Relaxed structures: B2CS

Hydrostatic pressure was applied to B2CS. The atoms and the lattice relaxed at each pressure.

B2CS (R3m), at 1.5 GPa, relaxed in PBEsol (VASP) (doubtful):
{"group": "R3m", "cell": {"a": 2.887, "c": 14.684}, "sites": [["B", "3a", 0, 0, 0.5191], ["B", "3a", 0, 0, 0.9812], ["C", "3a", 0, 0, 0.8743], ["S", "3a", 0, 0, 0.3753]]}

B2CS (R3m), at 3 GPa, relaxed in PBEsol (VASP) (doubtful):
{"group": "R3m", "cell": {"a": 2.883, "c": 14.588}, "sites": [["B", "3a", 0, 0, 0.0185], ["B", "3a", 0, 0, 0.4815], ["C", "3a", 0, 0, 0.1258], ["S", "3a", 0, 0, 0.6242]]}

B2CS (R3m), at 4.5 GPa, relaxed in PBEsol (VASP) (doubtful):
{"group": "R3m", "cell": {"a": 2.878, "c": 14.527}, "sites": [["B", "3a", 0, 0, 0.0183], ["B", "3a", 0, 0, 0.4819], ["C", "3a", 0, 0, 0.1259], ["S", "3a", 0, 0, 0.6239]]}
